Relaxed structures: InGaAlP3

Hydrostatic pressure was applied to InGaAlP3. The atoms and the lattice relaxed at each pressure.

InGaAlP3 (Cm), relaxed in RPBE+D3 (GPAW):
{"group": "Cm", "cell": {"a": 13.226, "b": 3.985, "c": 5.648, "beta": 115.25}, "sites": [["Al", "2a", 0.4978, 0.5, 0.9976], ["Ga", "2a", 0.3359, 0, 0.3362], ["In", "2a", 0.1664, 0.5, 0.6674], ["P", "2a", 0.1655, 0, 0.3882], ["P", "2a", 0.3422, 0.5, 0.1024], ["P", "2a", 0.4921, 0, 0.7582]]}

InGaAlP3 (Cm), relaxed in r2SCAN (GPAW):
{"group": "Cm", "cell": {"a": 13.163, "b": 3.966, "c": 5.622, "beta": 115.25}, "sites": [["Al", "2a", 0.4978, 0.5, 0.9976], ["Ga", "2a", 0.3356, 0, 0.3361], ["In", "2a", 0.1667, 0.5, 0.6676], ["P", "2a", 0.1661, 0, 0.3888], ["P", "2a", 0.3419, 0.5, 0.1037], ["P", "2a", 0.4918, 0, 0.7561]]}

InGaAlP3 (Cm), relaxed in PBEsol+D3(BJ) (SIESTA):
{"group": "Cm", "cell": {"a": 13.072, "b": 3.939, "c": 5.582, "beta": 115.25}, "sites": [["Al", "2a", 0.4978, 0.5, 0.9972], ["Ga", "2a", 0.3356, 0, 0.3357], ["In", "2a", 0.1667, 0.5, 0.6683], ["P", "2a", 0.1666, 0, 0.3889], ["P", "2a", 0.3419, 0.5, 0.105], ["P", "2a", 0.4914, 0, 0.755]]}

InGaAlP3 (Cm), at 1 GPa, relaxed in PBE (VASP):
{"group": "Cm", "cell": {"a": 13.188, "b": 3.973, "c": 5.633, "beta": 115.26}, "sites": [["Al", "2a", 0.4977, 0.5, 0.9975], ["Ga", "2a", 0.3357, 0, 0.3361], ["In", "2a", 0.1667, 0.5, 0.6678], ["P", "2a", 0.1663, 0, 0.3875], ["P", "2a", 0.3423, 0.5, 0.105], ["P", "2a", 0.4913, 0, 0.7561]]}

InGaAlP3 (Cm), at 1 GPa, relaxed in r2SCAN (GPAW):
{"group": "Cm", "cell": {"a": 13.112, "b": 3.95, "c": 5.6, "beta": 115.25}, "sites": [["Al", "2a", 0.4978, 0.5, 0.9975], ["Ga", "2a", 0.3356, 0, 0.336], ["In", "2a", 0.1667, 0.5, 0.6678], ["P", "2a", 0.1661, 0, 0.3887], ["P", "2a", 0.342, 0.5, 0.1038], ["P", "2a", 0.4918, 0, 0.7561]]}

InGaAlP3 (Cm), at 1 GPa, relaxed in PBEsol+D3(BJ) (SIESTA):
{"group": "Cm", "cell": {"a": 13.02, "b": 3.924, "c": 5.559, "beta": 115.24}, "sites": [["Al", "2a", 0.4978, 0.5, 0.9971], ["Ga", "2a", 0.3357, 0, 0.3356], ["In", "2a", 0.1667, 0.5, 0.6685], ["P", "2a", 0.1666, 0, 0.3888], ["P", "2a", 0.342, 0.5, 0.1051], ["P", "2a", 0.4913, 0, 0.755]]}

InGaAlP3 (Cm), at 2 GPa, relaxed in PBE (VASP):
{"group": "Cm", "cell": {"a": 13.132, "b": 3.956, "c": 5.609, "beta": 115.26}, "sites": [["Al", "2a", 0.4977, 0.5, 0.9974], ["Ga", "2a", 0.3357, 0, 0.336], ["In", "2a", 0.1667, 0.5, 0.668], ["P", "2a", 0.1663, 0, 0.3874], ["P", "2a", 0.3424, 0.5, 0.1052], ["P", "2a", 0.4912, 0, 0.756]]}

InGaAlP3 (Cm), at 2 GPa, relaxed in r2SCAN (GPAW):
{"group": "Cm", "cell": {"a": 13.063, "b": 3.935, "c": 5.579, "beta": 115.25}, "sites": [["Al", "2a", 0.4978, 0.5, 0.9974], ["Ga", "2a", 0.3356, 0, 0.336], ["In", "2a", 0.1667, 0.5, 0.668], ["P", "2a", 0.1661, 0, 0.3886], ["P", "2a", 0.342, 0.5, 0.1039], ["P", "2a", 0.4917, 0, 0.7561]]}

InGaAlP3 (Cm), at 2 GPa, relaxed in PBEsol+D3(BJ) (SIESTA):
{"group": "Cm", "cell": {"a": 12.971, "b": 3.908, "c": 5.538, "beta": 115.24}, "sites": [["Al", "2a", 0.4978, 0.5, 0.997], ["Ga", "2a", 0.3357, 0, 0.3354], ["In", "2a", 0.1667, 0.5, 0.6687], ["P", "2a", 0.1666, 0, 0.3887], ["P", "2a", 0.342, 0.5, 0.1052], ["P", "2a", 0.4912, 0, 0.755]]}

InGaAlP3 (Cm), at 4 GPa, relaxed in PBE (VASP):
{"group": "Cm", "cell": {"a": 13.031, "b": 3.925, "c": 5.566, "beta": 115.25}, "sites": [["Al", "2a", 0.4978, 0.5, 0.9972], ["Ga", "2a", 0.3357, 0, 0.3357], ["In", "2a", 0.1667, 0.5, 0.6685], ["P", "2a", 0.1663, 0, 0.3872], ["P", "2a", 0.3425, 0.5, 0.1055], ["P", "2a", 0.491, 0, 0.7559]]}

InGaAlP3 (Cm), at 4 GPa, relaxed in RPBE+D3 (GPAW):
{"group": "Cm", "cell": {"a": 13.017, "b": 3.921, "c": 5.559, "beta": 115.24}, "sites": [["Al", "2a", 0.4979, 0.5, 0.9972], ["Ga", "2a", 0.3359, 0, 0.3358], ["In", "2a", 0.1664, 0.5, 0.6682], ["P", "2a", 0.1655, 0, 0.388], ["P", "2a", 0.3423, 0.5, 0.1025], ["P", "2a", 0.492, 0, 0.7581]]}

InGaAlP3 (Cm), at 4 GPa, relaxed in r2SCAN (GPAW):
{"group": "Cm", "cell": {"a": 12.973, "b": 3.907, "c": 5.54, "beta": 115.24}, "sites": [["Al", "2a", 0.4978, 0.5, 0.9972], ["Ga", "2a", 0.3356, 0, 0.3358], ["In", "2a", 0.1667, 0.5, 0.6684], ["P", "2a", 0.1661, 0, 0.3885], ["P", "2a", 0.3421, 0.5, 0.104], ["P", "2a", 0.4916, 0, 0.7561]]}

InGaAlP3 (Cm), at 4 GPa, relaxed in PBEsol+D3(BJ) (SIESTA):
{"group": "Cm", "cell": {"a": 12.879, "b": 3.88, "c": 5.498, "beta": 115.23}, "sites": [["Al", "2a", 0.4978, 0.5, 0.9969], ["Ga", "2a", 0.3356, 0, 0.3351], ["In", "2a", 0.1667, 0.5, 0.6692], ["P", "2a", 0.1666, 0, 0.3885], ["P", "2a", 0.3421, 0.5, 0.1055], ["P", "2a", 0.4911, 0, 0.7549]]}
